Computed properties of Lu2BiPO6 (R3m)

Lu2BiPO6 was modelled from LuBiO3 (R3c) by replacing 50% of the Bi by Sb in an ordered pattern, then replacing Sb by P.

Method
Our DFT code relaxed the cell in r2SCAN, with our DFT code's soft PAW datasets, plane waves to 500 eV, Gaussian smearing of 0.02 eV. That geometry also served for the hybrid HSE06 (VASP). A copy was also relaxed with PBEsol (our DFT code).

Computing times, on virtual CPUs of a shared AMD EPYC server
Method | k-points | One run
r2SCAN (our DFT code) | 5×5×5 | 38 s on 1 CPU
PBEsol (our DFT code) | 5×5×5 | 27 s on 1 CPU
r2SCAN+rVV10 (our DFT code) | 5×5×5 | 32 s on 1 CPU
DSH (our DFT code) | 3×3×3 | 1.8 min on 1 CPU
HSE06 (VASP) | 3×3×3 | not given
One run is the wall time to compute the 10-atom cell from scratch, at fixed geometry with those k-points, plus any analysis of its bands, orbitals and charges, which differs between methods. One run of DSH (our DFT code) leaves out the run for its permittivity. Semilocal runs correct the energies, forces and stresses of HSE06 (VASP) for a coarse k-mesh, and a single run's time leaves them out.

Spin-orbit coupling is left out of the properties listed below, though the crystal holds Bi. The formation energy's elemental references include orthorhombic P. The HSE06 k-mesh is coarse, which can put its gap about 0.05 eV off.

Properties
Property | r2SCAN | HSE06 | PBEsol
Band gap (eV) | 3.22 | 4.10 | 2.86
Formation energy (eV/atom) | −2.626 | n/a | −2.469
Volume per atom (Å³) | 16.54 | n/a | 16.38
Mean static permittivity | 8.9 | n/a | 9.9
Bulk modulus (GPa) | n/a | n/a | 78
Harmonic-mean electron mass (m_e) | 0.931 | 0.892 | 0.959

In r2SCAN the gap is indirect; the valence edge is mainly O p and P p. The hybrid DSH in our DFT code disagrees on the band gap, giving 5.25 eV.

Stability
At 0 K, r2SCAN finds no imaginary vibration at the zone centre, though the machine-learned potential MACE-MPA-0+D3(BJ) finds a vibration that is very soft or unstable.

Structure
The crystal is trigonal, R3m (No. 160, hexagonal axes), with a = 6.011 Å, c = 15.855 Å. Its sites are O 9b (0.0361, 0.5181, 0.2780), 9b (0.1371, 0.2743, 0.1170); Lu 3a (0, 0, 0.9938), 3a (0, 0, 0.5086); P 3a (0, 0, 0.1700); Bi 3a (0, 0, 0.7006). Bi has 3 O at 2.10 Å.